Relaxed structures: AuAg3In2

Biaxial strain was applied to AuAg3In2 in the (0001) plane. Positive strain is tensile. The atoms and the rest of the lattice relaxed, so that the only stress is the imposed one.

AuAg3In2 (P-6m2), +1.2% biaxial strain in the (0001) plane, relaxed in PBEsol (GPAW):
{"group": "P-6m2", "cell": {"a": 4.783, "c": 5.691}, "sites": [["Ag", "1c", "1/3", "2/3", 0], ["Ag", "2i", "2/3", "1/3", 0.2474], ["Au", "1b", 0, 0, 0.5], ["In", "1a", 0, 0, 0], ["In", "1d", "1/3", "2/3", 0.5]]}

AuAg3In2 (P-6m2), +2.4% biaxial strain in the (0001) plane, relaxed in PBEsol (GPAW):
{"group": "P-6m2", "cell": {"a": 4.84, "c": 5.656}, "sites": [["Ag", "1c", "1/3", "2/3", 0], ["Ag", "2i", "2/3", "1/3", 0.2476], ["Au", "1b", 0, 0, 0.5], ["In", "1a", 0, 0, 0], ["In", "1d", "1/3", "2/3", 0.5]]}

AuAg3In2 (P-6m2), +3.6% biaxial strain in the (0001) plane, relaxed in PBEsol (GPAW):
{"group": "P-6m2", "cell": {"a": 4.897, "c": 5.624}, "sites": [["Ag", "1c", "1/3", "2/3", 0], ["Ag", "2i", "2/3", "1/3", 0.2477], ["Au", "1b", 0, 0, 0.5], ["In", "1a", 0, 0, 0], ["In", "1d", "1/3", "2/3", 0.5]]}

AuAg3In2 (P-6m2), +3.6% biaxial strain in the (0001) plane, other dimensions held, relaxed in PBEsol (GPAW):
{"group": "P-6m2", "cell": {"a": 4.897, "c": 5.728}, "sites": [["Ag", "1c", "1/3", "2/3", 0], ["Ag", "2i", "2/3", "1/3", 0.2473], ["Au", "1b", 0, 0, 0.5], ["In", "1a", 0, 0, 0], ["In", "1d", "1/3", "2/3", 0.5]]}
